Relaxed structures: InMnO3

In InMnO3, the spins of the Mn atoms were started parallel, alternating in sign from one plane of Mn to the next, or absent. Indices refer to the conventional cell of the ordered crystal (P63/mmc). The atoms, the lattice and the sizes of the moments relaxed in each state.

InMnO3 (P63/mmc), spins ferromagnetic, relaxed in PBEsol:
{"group": "P6_3/mmc", "cell": {"a": 3.361, "c": 11.727}, "sites": [["In", "2a", 0, 0, 0], ["Mn", "2d", "1/3", "2/3", 0.75], ["O", "2b", 0, 0, 0.25], ["O", "4f", "1/3", "2/3", 0.587]]}

InMnO3 (P63/mmc), spins alternating (0001) planes, relaxed in PBEsol:
{"group": "P6_3/mmc", "cell": {"a": 3.361, "c": 11.721}, "sites": [["In", "2a", 0, 0, 0], ["Mn", "2c", "1/3", "2/3", 0.25], ["O", "2b", 0, 0, 0.25], ["O", "4f", "1/3", "2/3", 0.087]]}

InMnO3 (P63/mmc), no spin, relaxed in PBEsol:
{"group": "P6_3/mmc", "cell": {"a": 3.201, "c": 12.341}, "sites": [["In", "2a", 0, 0, 0], ["Mn", "2d", "1/3", "2/3", 0.75], ["O", "2b", 0, 0, 0.25], ["O", "4f", "1/3", "2/3", 0.5906]]}
